Relaxed structures: Fe4PtPd3

One point defect at a time was put into Fe4PtPd3: Pd vacancy (site 2 of 3); Pt vacancy. The perfect cell has 32 atoms. Its lattice was held, and the atoms relaxed.

Fe4PtPd3 (Cmmm), spin-polarized, relaxed in PBEsol:
{"group": "Cmmm", "cell": {"a": 5.346, "b": 7.41, "c": 5.349}, "sites": [["Fe", "8m", 0.25, 0.25, 0.2511], ["Pd", "2a", 0, 0, 0], ["Pd", "2b", 0, 0.5, 0], ["Pd", "2c", 0, 0.5, 0.5], ["Pt", "2d", 0, 0, 0.5]]}

A neutral Pd vacancy (site 2 of 3) in Fe4PtPd3 (Cmmm), 32-atom cell, spin-polarized, relaxed in PBEsol:
{"group": "Fmmm", "cell": {"a": 10.692, "b": 10.698, "c": 14.821}, "sites": [["Fe", "32p", 0.1237, 0.1243, 0.3762], ["Fe", "32p", 0.1247, 0.1255, 0.1246], ["Pd", "4a", 0, 0, 0], ["Pd", "8d", 0.25, 0, 0.25], ["Pd", "8f", 0.25, 0.25, 0.25], ["Pd", "8g", 0.2436, 0, 0.5], ["Pd", "8h", 0, 0.2438, 0.5], ["Pd", "8i", 0, 0, 0.2516], ["Pt", "8c", 0, 0.25, 0.25], ["Pt", "8e", 0.25, 0.25, 0]]}

A neutral Pt vacancy in Fe4PtPd3 (Cmmm), 32-atom cell, spin-polarized, relaxed in PBEsol:
{"group": "Fmmm", "cell": {"a": 10.692, "b": 10.698, "c": 14.821}, "sites": [["Fe", "32p", 0.1241, 0.1236, 0.3763], ["Fe", "32p", 0.1247, 0.1239, 0.1246], ["Pd", "8c", 0, 0.25, 0.25], ["Pd", "8e", 0.25, 0.25, 0], ["Pd", "8f", 0.25, 0.25, 0.25], ["Pd", "8g", 0.2427, 0, 0.5], ["Pd", "8h", 0, 0.2428, 0.5], ["Pd", "8i", 0, 0, 0.2524], ["Pt", "4a", 0, 0, 0], ["Pt", "8d", 0.25, 0, 0.25]]}
